Relaxed structures: AgCuAl2

In AgCuAl2, every Al atom was replaced by In or Sn. Each began in the structure of AgCuAl2, and the atoms and the lattice relaxed within its symmetry.

AgCuSn2 (Pmm2), unstable to distortion according to a learned potential, relaxed in PBEsol:
{"group": "Pmm2", "cell": {"a": 3.188, "b": 4.228, "c": 6.214}, "sites": [["Ag", "1a", 0, 0, 0.7885], ["Cu", "1c", 0.5, 0, 0.4394], ["Sn", "1b", 0, 0.5, 0.4422], ["Sn", "1d", 0.5, 0.5, 0.9966]]}
